HgZn2S3 (I-4m2)

This crystal was derived from CdZn2S3 (I-4m2; itself made from ZnS by substitution) by replacing Cd by Hg.

PBEsol: plane-wave DFT (VASP), gave the structure
PBE0@PBE: hybrid DFT (GPAW), at the PBEsol geometry
PET-OMat-S: machine-learned potential, relaxed for itself

Computing times, on virtual CPUs of a shared server
Method | k-points | One run
PBEsol (VASP) | 6×6×6 | not given
GLLB-SC (GPAW) | 6×6×6 | 3 min on 2 CPUs
PBE0@PBE (GPAW) | 4×4×4 | 12 min on 2 CPUs
PET-OMat-S | n/a | 1 s on 1 CPU
One run is the wall time to compute the 6-atom cell from scratch, at fixed geometry with those k-points, plus any analysis of its bands, orbitals and charges, which differs between methods.

Spin-orbit coupling is left out of the properties listed below, though the crystal holds Hg. The formation energy's elemental references include the S8 molecule.

The crystal is tetragonal (I-4m2). Its primitive cell in JSON:
{"lattice_angstrom": [[0.0, -3.8874, 0.0], [-3.8874, 0.0, 0.0], [1.9437, -1.9437, -8.3963]], "species": ["S", "S", "S", "Zn", "Zn", "Hg"], "fractional": [[0.75, 0.75, 0.5], [0.4036, 0.0964, 0.1928], [0.0964, 0.4036, 0.8072], [0.6727, 0.3273, 0.6546], [0.3273, 0.6727, 0.3454], [0.0, 0.0, 0.0]]}

Zn has 4 S at 2.33 to 2.34 Å; Hg has 4 S at 2.53 Å.

Band gap (eV): PBEsol gives 0.88, PBE0@PBE gives 2.72
Formation energy (eV/atom): PBEsol gives −0.585, PET-OMat-S gives −0.571
Volume per atom (Å³): PBEsol gives 21.15, PET-OMat-S gives 22.26
Bulk modulus (GPa): PBEsol gives 72, PET-OMat-S gives 61
Harmonic-mean electron mass (m_e): PBEsol gives 0.107
Harmonic-mean hole mass (m_e): PBEsol gives 0.25

In PBEsol the gap is direct; the valence edge is mainly S p; the conduction edge is mainly S s, Hg s and Zn s.

At 0 K, PBEsol finds no imaginary vibration at the zone centre.